Relaxed structures: InGaSe2

Sheets with different numbers of (100) layers were taken from layered InGaSe2, stacked as in the bulk. Indices refer to the conventional cell of the ordered crystal (Cm). Each sheet stands free in vacuum, and its atoms and in-plane lattice relaxed.

A sheet of InGaSe2 (Cm), 3 layers, relaxed in PBE+D3(BJ):
24
Lattice="3.8989 0 0 0 6.7974 0 0 0 34.5628" pbc="T T F"
Se 0 6.691 6.485
Se 1.949 3.575 6.718
In 1.949 1.134 7.758
Ga 0 4.631 7.888
Ga 0 4.634 10.384
In 1.949 1.148 10.5
Se 1.949 3.578 11.565
Se 0 6.701 11.76
Se 1.949 1.092 14.652
Se 0 4.752 14.865
In 0 2.327 15.922
Ga 1.949 5.811 16.03
Ga 1.949 5.817 18.527
In 0 2.332 18.66
Se 0 4.766 19.713
Se 1.949 1.082 19.911
Se 0 2.287 22.791
Se 1.949 5.94 23.028
In 1.949 3.508 24.075
Ga 0 0.217 24.18
Ga 0 0.219 26.676
In 1.949 3.499 26.818
Se 1.949 5.949 27.837
Se 0 2.267 28.099
